Trigonal Nd6IrO12 from first principles

Nd6IrO12 was derived from La6IrO12 (R-3) by replacing La by Nd.

PBEsol: plane-wave DFT (our DFT code), gave the structure
SevenNet-0: machine-learned potential, relaxed for itself

Computing times, on virtual CPUs of a shared AMD EPYC server
Method | k-points | One run
PBEsol (our DFT code) | 5×5×5 | 72 s on 8 CPUs
HSE06 (VASP) | 3×3×3 | not given
SevenNet-0 | n/a | under 1 s on 1 CPU
One run is the wall time to compute the 19-atom cell from scratch, at fixed geometry with those k-points, plus any analysis of its bands, orbitals and charges, which differs between methods.

PBEsol often misses the gap of magnetic compounds like this one. PBEsol: Without U the 4f levels lie too near the Fermi level. The spins were started parallel, and another order may lie lower.

data_Nd6IrO12
_symmetry_space_group_name_H-M 'R-3'
_symmetry_Int_Tables_number 148
_cell_length_a 9.913
_cell_length_b 9.913
_cell_length_c 9.347
_cell_angle_alpha 90
_cell_angle_beta 90
_cell_angle_gamma 120
loop_
_atom_site_label
_atom_site_fract_x
_atom_site_fract_y
_atom_site_fract_z
O1 0.1076 0.6305 0.0688
O2 0.1956 0.045 0.1064
Nd1 0.1263 0.4087 0.0107
Ir1 0 0 0

Nd has 7 O at 2.22 to 2.50 Å; Ir has 6 O at 2.02 Å.

Formation energy (eV/atom): SevenNet-0 gives −2.860
Volume per atom (Å³): SevenNet-0 gives 15.47
Bulk modulus (GPa): SevenNet-0 gives 116

r2SCAN in our DFT code has no result, as it didn't converge within the allowed steps. The hybrid HSE06 in our DFT code has no result, as its electronic state failed the program's own checks.

At 0 K, SevenNet-0 finds no imaginary vibration at the zone centre.